Relaxed structures: Ba2CaMoO6

One point defect at a time was put into Ba2CaMoO6: O vacancy (6-fold site); Ba vacancy; Mo interstitial. The perfect cell has 30 atoms. Its lattice was held, and the atoms relaxed.

Ba2CaMoO6 (I4/m), relaxed in r2SCAN:
{"group": "I4/m", "cell": {"a": 5.918, "c": 8.429}, "sites": [["Ba", "4d", 0, 0.5, 0.25], ["Ca", "2a", 0, 0, 0], ["Mo", "2b", 0, 0, 0.5], ["O", "4e", 0, 0, 0.2717], ["O", "8h", 0.1992, 0.7434, 0.5]]}

A neutral O vacancy (6-fold site) in Ba2CaMoO6 (I4/m), 30-atom cell, spin-polarized, relaxed in r2SCAN:
29
Lattice="0 5.9177 0 5.9177 0 0 -2.9589 -2.9589 -12.6428" pbc="T T T"
O -1.278 -1.458 -12.606
O 1.457 -1.279 -12.603
Mo -0.001 -0.003 -12.606
O -1.459 1.274 -12.603
O 1.276 1.452 -12.606
O -0.001 -0.003 -10.714
Ba 2.958 -0.003 -10.564
Ba -0.001 2.956 -10.499
O -1.722 -1.591 -8.726
O 1.72 1.586 -8.726
Ca -0.001 -0.003 -8.452
O 1.489 -1.651 -8.401
O -1.491 1.646 -8.401
Mo 2.958 2.956 -8.348
O 2.958 2.956 -6.448
Ba 2.958 -0.003 -6.289
Ba -0.001 2.956 -6.299
O -0.001 -0.003 -6.157
Mo -0.001 -0.003 -4.228
O 4.395 1.178 -4.198
O 1.183 1.515 -4.237
Ca 2.958 2.956 -4.172
O 4.733 4.397 -4.237
O 1.521 4.734 -4.198
O -0.001 -0.003 -2.286
Ba 2.958 -0.003 -2.073
Ba -0.001 2.956 -2.089
O 2.958 2.956 -1.898
Ca -0.001 -0.003 -0.075

A neutral O vacancy (6-fold site) in Ba2CaMoO6 (I4/m), 30-atom cell, spin-polarized, relaxed in PBE:
29
Lattice="0 5.9521 0 5.9521 0 0 -2.9761 -2.9761 -12.7518" pbc="T T T"
O -1.252 -1.507 -12.699
O 1.505 -1.253 -12.699
Mo -0.001 -0.003 -12.707
O -1.507 1.248 -12.699
O 1.25 1.502 -12.699
O -0.001 -0.003 -10.788
Ba 2.975 -0.003 -10.692
Ba -0.001 2.973 -10.625
O -1.769 -1.588 -8.802
O 1.767 1.583 -8.802
O 1.503 -1.717 -8.521
Ca -0.001 -0.003 -8.53
O -1.505 1.712 -8.521
Mo 2.975 2.973 -8.375
O 2.975 2.973 -6.506
Ba 2.975 -0.003 -6.258
Ba -0.001 2.973 -6.282
O -0.001 -0.003 -6.243
Mo -0.001 -0.003 -4.271
O 4.397 1.179 -4.26
O 1.184 1.547 -4.291
O 4.767 4.4 -4.291
O 1.553 4.767 -4.26
Ca 2.975 2.973 -4.17
O -0.001 -0.003 -2.312
Ba 2.975 -0.003 -2.086
Ba -0.001 2.973 -2.106
O 2.975 2.973 -1.908
Ca -0.001 -0.003 -0.103

A neutral Ba vacancy in Ba2CaMoO6 (I4/m), 30-atom cell, spin-polarized, relaxed in r2SCAN:
{"group": "I-4", "cell": {"a": 5.918, "c": 25.286}, "sites": [["Ba", "2d", 0, 0.5, 0.75], ["Ba", "4f", 0, 0.5, 0.0841], ["Ba", "4f", 0, 0.5, 0.5838], ["Ca", "2b", 0, 0, 0.5], ["Ca", "4e", 0, 0, 0.1666], ["Mo", "2a", 0, 0, 0], ["Mo", "4e", 0, 0, 0.3278], ["O", "4e", 0, 0, 0.0758], ["O", "4e", 0, 0, 0.2567], ["O", "4e", 0, 0, 0.4112], ["O", "8g", 0.2025, 0.7508, 0.6654], ["O", "8g", 0.2087, 0.7506, 0.9993], ["O", "8g", 0.2093, 0.7663, 0.3446]]}

A neutral Ba vacancy in Ba2CaMoO6 (I4/m), 30-atom cell, spin-polarized, relaxed in PBE:
{"group": "I-4", "cell": {"a": 5.952, "c": 25.504}, "sites": [["Ba", "2d", 0, 0.5, 0.75], ["Ba", "4f", 0, 0.5, 0.085], ["Ba", "4f", 0, 0.5, 0.5843], ["Ca", "2b", 0, 0, 0.5], ["Ca", "4e", 0, 0, 0.1675], ["Mo", "2a", 0, 0, 0], ["Mo", "4e", 0, 0, 0.3292], ["O", "4e", 0, 0, 0.0759], ["O", "4e", 0, 0, 0.2578], ["O", "4e", 0, 0, 0.4115], ["O", "8g", 0.1939, 0.7392, 0.9997], ["O", "8g", 0.2009, 0.7475, 0.6653], ["O", "8g", 0.2088, 0.762, 0.343]]}

A neutral Mo interstitial in Ba2CaMoO6 (I4/m), 30-atom cell, spin-polarized, relaxed in r2SCAN:
31
Lattice="0 5.9177 0 5.9177 0 0 -2.9589 -2.9589 -12.6428" pbc="T T T"
O 1.162 1.446 -12.37
Mo -1.962 -0.837 -11.818
O -0.177 -0.417 -10.74
O 3.231 3.449 -10.532
Ba -0.102 2.836 -10.438
Ba 2.362 0.302 -10.088
O -1.846 1.608 -8.568
O 1.445 -1.597 -8.457
O 1.299 1.64 -8.466
Ca -0.266 -0.016 -8.417
Mo 2.851 3.071 -8.364
O -1.719 -1.557 -8.07
O 2.743 2.789 -6.488
Ba -0.052 2.911 -6.367
Ba 2.832 -0.005 -6.273
O 0.052 0.027 -6.181
O 4.543 4.457 -4.396
Mo -0.037 -0.096 -4.29
O 4.532 1.262 -4.292
Ca 2.937 2.86 -4.284
O 1.346 4.47 -4.302
O 1.349 1.241 -4.112
O -0.133 -0.215 -2.358
Ba 0.02 2.836 -2.379
Ba 2.978 -0.195 -2.31
O 3.178 2.912 -2.034
O 2.192 0.913 -0.168
O 5.043 1.884 -0.068
Mo 3.177 2.812 -0.144
O 1.421 3.9 -0.106
Ca -0.015 5.61 -0.118

A neutral Mo interstitial in Ba2CaMoO6 (I4/m), 30-atom cell, spin-polarized, relaxed in PBE:
31
Lattice="0 5.9521 0 5.9521 0 0 -2.9761 -2.9761 -12.7518" pbc="T T T"
O -1.508 0.992 -12.706
O 1.192 1.433 -12.429
Mo -1.945 -0.848 -11.974
O -0.171 -0.447 -10.854
O 3.262 -2.42 -10.646
Ba -0.121 2.832 -10.533
Ba 2.364 0.245 -10.193
O -1.872 1.611 -8.702
O 1.308 1.639 -8.572
O 1.454 -1.613 -8.507
Ca -0.282 -0.029 -8.491
Mo 2.864 3.064 -8.439
O -1.742 -1.584 -8.102
O 2.754 2.748 -6.561
Ba -0.045 2.929 -6.421
Ba 2.827 -0.018 -6.325
O 0.027 0.09 -6.234
O 4.548 4.497 -4.46
O 1.347 4.491 -4.384
Mo -0.044 -0.091 -4.327
O 4.554 1.289 -4.265
Ca 2.95 2.884 -4.337
O 1.364 1.251 -4.119
O -0.121 -0.272 -2.37
Ba 2.989 -0.167 -2.36
Ba 0.018 2.867 -2.419
O 3.148 2.993 -2.036
Mo 3.19 2.833 -0.157
O 2.312 0.904 -0.123
O 5.082 1.923 -0.116
Ca 5.912 5.638 -0.116
